Relaxed structures: SnSb2S2Te2

Films of SnSb2S2Te2 with (10-11) faces were cut to different thicknesses. Each has the bulk's composition, and bare surfaces. Indices refer to the conventional cell of the ordered crystal (R-3m). The in-plane lattice was held at the bulk's, and all atoms relaxed.

The (10-11) surface of SnSb2S2Te2 (R-3m), 3.5 Å film, relaxed in r2SCAN:
7
Lattice="12.9037 0.0004 0 -0.671 4.1066 0 0 0 15.9993" pbc="T T F"
Te 8.072 3.427 6.278
Sb 6.471 1.057 6.987
S 10.102 3.759 7.666
Sn 12.233 1.999 8
S 1.459 0.238 8.333
Sb 5.09 2.94 9.012
Te 3.49 0.57 9.721

The (10-11) surface of SnSb2S2Te2 (R-3m), 3.5 Å film, relaxed in PBEsol:
7
Lattice="12.7424 -0.0003 0 -0.6629 4.0566 0 0 0 15.9993" pbc="T T F"
Te 7.899 3.373 6.193
Sb 6.35 1.038 6.95
S 10.041 3.723 7.479
Sn 12.08 1.974 8
S 1.376 0.225 8.52
Sb 5.066 2.91 9.049
Te 3.518 0.575 9.807

The (10-11) surface of SnSb2S2Te2 (R-3m), 10.6 Å film, relaxed in r2SCAN:
21
Lattice="12.9037 0.0004 0 -0.671 4.1066 0 0 0 23.0866" pbc="T T F"
Te 8.36 3.474 5.889
Sb 7.208 1.178 7.043
S 1.548 0.253 7.475
Sn 12.164 1.988 8.155
Sb 4.311 2.813 8.302
S 10.221 3.778 9.183
Te 2.853 0.466 9.413
Te 8.413 1.375 9.719
S 0.51 2.192 10.434
Sb 6.131 3.11 10.507
Sn 11.562 3.997 11.543
Sb 4.759 0.778 12.579
S 10.38 1.696 12.653
Te 2.477 2.513 13.367
Te 8.037 3.421 13.673
S 0.669 0.109 13.903
Sb 6.579 1.075 14.784
Sn 11.63 1.9 14.931
S 9.342 3.635 15.612
Sb 3.683 2.71 16.043
Te 2.53 0.413 17.197

The (10-11) surface of SnSb2S2Te2 (R-3m), 10.6 Å film, relaxed in PBEsol:
21
Lattice="12.7424 -0.0003 0 -0.6629 4.0566 0 0 0 23.0866" pbc="T T F"
Te 8.185 3.42 6.047
Sb 7.072 1.156 7.283
S 1.542 0.252 7.57
Sn 12.081 1.974 8.174
Sb 4.289 2.783 8.397
S 10.061 3.727 9.181
Te 2.853 0.466 9.549
Te 8.435 1.378 9.85
S 0.544 2.171 10.476
Sb 6.103 3.08 10.62
Sn 11.417 3.948 11.543
Sb 4.651 0.76 12.466
S 10.21 1.668 12.611
Te 2.319 2.461 13.237
Te 7.901 3.374 13.537
S 0.693 0.113 13.906
Sb 6.465 1.056 14.689
Sn 11.415 1.865 14.912
S 9.212 3.588 15.517
Sb 3.682 2.684 15.803
Te 2.569 0.42 17.04
